Relaxed structures: NaMgAlO3

In NaMgAlO3, every O atom was replaced by S or Se. Each began in the structure of NaMgAlO3, and the atoms and the lattice relaxed within its symmetry.

NaMgAlS3 (C2/c), unstable to distortion according to a learned potential, relaxed in PBEsol:
{"group": "C2/c", "cell": {"a": 6.697, "b": 12.425, "c": 6.739, "beta": 118.79}, "sites": [["Al", "4e", 0, 0.0822, 0.75], ["Mg", "4d", 0.25, 0.25, 0.5], ["Na", "4e", 0, 0.4704, 0.75], ["S", "4e", 0, 0.0953, 0.25], ["S", "8f", 0.1686, 0.3447, 0.1343]]}

NaMgAlSe3 (C2/c), unstable to distortion according to a learned potential, relaxed in PBEsol:
{"group": "C2/c", "cell": {"a": 7.068, "b": 13.144, "c": 6.895, "beta": 117.67}, "sites": [["Al", "4e", 0, 0.4193, 0.75], ["Mg", "4d", 0.25, 0.25, 0.5], ["Na", "4e", 0, 0.0251, 0.75], ["Se", "4e", 0, 0.4024, 0.25], ["Se", "8f", 0.1687, 0.1545, 0.1297]]}
